Relaxed structures: TiGeSi2O8

One point defect at a time was put into TiGeSi2O8: O vacancy (next to 2 Si and 1 Ti); Si vacancy; Ti-on-Si antisite. The perfect cell has 36 atoms. Its lattice was held, and the atoms relaxed.

TiGeSi2O8 (Immm), relaxed in PBEsol (GPAW):
{"group": "Immm", "cell": {"a": 5.615, "b": 6.156, "c": 6.215}, "sites": [["Ge", "2d", 0, 0.5, 0], ["O", "4i", 0, 0, 0.1848], ["O", "4j", 0, 0.5, 0.3145], ["O", "8n", 0.2457, 0.2929, 0], ["Si", "4e", 0.2466, 0, 0], ["Ti", "2c", 0, 0, 0.5]]}

A neutral O vacancy (next to 2 Si and 1 Ti) in TiGeSi2O8 (Immm), 36-atom cell, spin-polarized, relaxed in r2SCAN (VASP):
{"group": "Imm2", "cell": {"a": 6.121, "b": 16.78, "c": 6.199}, "sites": [["Ge", "2b", 0, 0.5, 0.5064], ["Ge", "4d", 0, 0.1664, 0.4849], ["O", "2a", 0, 0, 0.863], ["O", "2b", 0, 0.5, 0.1893], ["O", "2b", 0, 0.5, 0.817], ["O", "4d", 0, 0.1698, 0.8021], ["O", "4d", 0, 0.1712, 0.1754], ["O", "4d", 0, 0.336, 0.8141], ["O", "4d", 0, 0.3378, 0.1832], ["O", "8e", 0.2038, 0.0833, 0.49], ["O", "8e", 0.2105, 0.2457, 0.4939], ["O", "8e", 0.2198, 0.4204, 0.5173], ["Si", "4d", 0, 0.0961, 0.9833], ["Si", "4d", 0, 0.2573, 0.9965], ["Si", "4d", 0, 0.417, 0.9969], ["Ti", "2a", 0, 0, 0.5612], ["Ti", "4d", 0, 0.3325, 0.5004]]}

A neutral O vacancy (next to 2 Si and 1 Ti) in TiGeSi2O8 (Immm), 36-atom cell, spin-polarized, relaxed in PBEsol (GPAW):
{"group": "Imm2", "cell": {"a": 6.156, "b": 16.845, "c": 6.215}, "sites": [["Ge", "2b", 0, 0.5, 0.5035], ["Ge", "4d", 0, 0.1668, 0.4904], ["O", "2a", 0, 0, 0.8413], ["O", "2b", 0, 0.5, 0.1881], ["O", "2b", 0, 0.5, 0.8169], ["O", "4d", 0, 0.1686, 0.8077], ["O", "4d", 0, 0.1702, 0.1797], ["O", "4d", 0, 0.3348, 0.8145], ["O", "4d", 0, 0.3364, 0.1843], ["O", "8e", 0.2049, 0.0836, 0.4929], ["O", "8e", 0.2085, 0.2477, 0.4971], ["O", "8e", 0.2131, 0.4197, 0.5123], ["Si", "4d", 0, 0.0912, 0.9895], ["Si", "4d", 0, 0.255, 0.9979], ["Si", "4d", 0, 0.4166, 0.9983], ["Ti", "2a", 0, 0, 0.5307], ["Ti", "4d", 0, 0.3327, 0.5006]]}

A neutral Si vacancy in TiGeSi2O8 (Immm), 36-atom cell, spin-polarized, relaxed in r2SCAN (VASP):
35
Lattice="0 -6.1209 0 0 0 6.1992 -8.3901 -3.0605 3.0996" pbc="T T T"
O -2.829 -6.118 1.15
O -0.098 -6.118 1.17
O -2.481 -3.058 1.782
O -7.033 -7.425 3.125
O -4.148 -7.386 3.091
Ge -8.357 -6.118 3.144
Ti -5.438 -6.118 3.119
Ge -2.842 -6.118 3.105
Ti -0.035 -6.118 3.111
O -4.148 -4.85 3.091
O -7.033 -4.811 3.125
O -1.431 -4.847 3.081
Si -7.136 -3.058 3.138
Si -1.317 -3.058 3.118
O -1.431 -1.269 3.081
O -2.573 -3.058 4.219
O -5.842 -3.058 4.36
O -8.326 -6.118 5.081
O -5.603 -6.118 5.086
O -2.818 -6.118 5.079
O -0.126 -6.118 5.092
Ti -2.865 -3.058 5.916
O -6.998 -7.896 6.242
Si -6.944 -6.118 6.233
Si -4.245 -6.118 6.221
Si -1.46 -6.118 6.24
O -6.998 -4.34 6.242
O -4.276 -4.315 6.214
O -4.276 -1.8 6.214
O -1.388 -4.309 6.262
Ge -5.642 -3.058 6.254
O -1.388 -1.806 6.262
O -8.35 -6.118 7.385
O -5.601 -6.118 7.356
O -5.837 -3.058 8.127

A neutral Si vacancy in TiGeSi2O8 (Immm), 36-atom cell, spin-polarized, relaxed in PBEsol (GPAW):
35
Lattice="0 -6.1559 0 0 0 6.2149 -8.4225 -3.078 3.1074" pbc="T T T"
O -2.832 -6.153 1.16
O -0.069 -6.153 1.168
O -2.522 -3.075 1.796
O -7.067 -7.438 3.131
O -4.178 -7.417 3.101
Ge -8.414 -6.153 3.139
Ti -5.513 -6.153 3.13
Ge -2.844 -6.153 3.122
Ti -0.029 -6.153 3.106
O -7.067 -4.868 3.131
O -4.178 -4.889 3.101
O -1.432 -4.882 3.098
Si -7.078 -3.075 3.134
Si -1.368 -3.075 3.104
O -1.432 -1.268 3.098
O -2.598 -3.075 4.263
O -5.848 -3.075 4.387
O -8.375 -6.153 5.084
O -5.624 -6.153 5.094
O -2.827 -6.153 5.087
O -0.092 -6.153 5.09
Ti -2.876 -3.075 5.989
O -7.039 -7.935 6.246
Si -6.988 -6.153 6.244
Si -4.255 -6.153 6.241
Si -1.434 -6.153 6.245
O -7.039 -4.371 6.246
O -4.276 -4.349 6.237
O -4.276 -1.801 6.237
O -1.395 -4.347 6.257
Ge -5.657 -3.075 6.288
O -1.395 -1.803 6.257
O -8.396 -6.153 7.391
O -5.629 -6.153 7.383
O -5.841 -3.075 8.138

A neutral Ti-on-Si antisite in TiGeSi2O8 (Immm), 36-atom cell, relaxed in r2SCAN (VASP):
36
Lattice="0 -6.1209 0 0 0 6.1992 -8.3901 -3.0605 3.0996" pbc="T T T"
O -2.799 -6.121 1.144
O -0.035 -6.121 1.142
O -2.645 -3.06 1.919
O -7.042 -7.392 3.1
O -4.137 -7.309 3.1
Ti -5.626 -6.121 3.1
Ge -2.759 -6.121 3.1
O -4.137 -4.933 3.1
O -1.41 -4.854 3.1
O -7.042 -4.849 3.1
Si -7.077 -3.06 3.1
Ti -4.19 -3.06 3.1
Si -1.346 -3.06 3.1
O -1.41 -1.267 3.1
O -5.736 -3.06 4.293
O -2.645 -3.06 4.28
O -8.36 -6.121 5.049
O -5.584 -6.121 5.057
O -2.799 -6.121 5.056
O -0.035 -6.121 5.057
O -6.976 -7.894 6.199
Si -6.961 -6.121 6.199
Si -4.209 -6.121 6.199
Si -1.4 -6.121 6.199
O -6.976 -4.348 6.199
O -4.242 -4.317 6.199
O -1.36 -4.338 6.199
Ti -8.381 -3.06 6.199
Ge -5.629 -3.06 6.199
Ti -2.78 -3.06 6.199
Ge -0.012 -3.06 6.199
O -4.242 -1.804 6.199
O -1.36 -1.783 6.199
O -8.36 -6.121 7.349
O -5.584 -6.121 7.342
O -5.736 -3.06 8.105

A neutral Ti-on-Si antisite in TiGeSi2O8 (Immm), 36-atom cell, relaxed in PBEsol (GPAW):
36
Lattice="0 -6.1559 0 0 0 6.2149 -8.4225 -3.078 3.1074" pbc="T T T"
O -2.81 -6.156 1.149
O -0.035 -6.156 1.15
O -2.664 -3.078 1.923
O -7.059 -7.432 3.107
O -4.163 -7.354 3.107
Ti -5.646 -6.156 3.107
Ge -2.772 -6.156 3.107
O -4.163 -4.958 3.107
O -7.059 -4.88 3.107
O -1.408 -4.884 3.107
Si -7.102 -3.078 3.107
Ti -4.202 -3.078 3.107
Si -1.355 -3.078 3.107
O -1.408 -1.272 3.107
O -5.75 -3.078 4.302
O -2.664 -3.078 4.291
O -8.393 -6.156 5.06
O -5.605 -6.156 5.065
O -2.81 -6.156 5.066
O -0.035 -6.156 5.065
O -7.013 -7.943 6.215
Si -6.986 -6.156 6.215
Si -4.227 -6.156 6.215
Si -1.403 -6.156 6.215
O -7.013 -4.369 6.215
O -1.375 -4.36 6.215
O -4.25 -4.339 6.215
Ti -8.413 -3.078 6.215
Ge -5.649 -3.078 6.215
Ti -2.793 -3.078 6.215
Ge -0.011 -3.078 6.215
O -4.25 -1.817 6.215
O -1.375 -1.796 6.215
O -8.393 -6.156 7.37
O -5.605 -6.156 7.365
O -5.75 -3.078 8.128
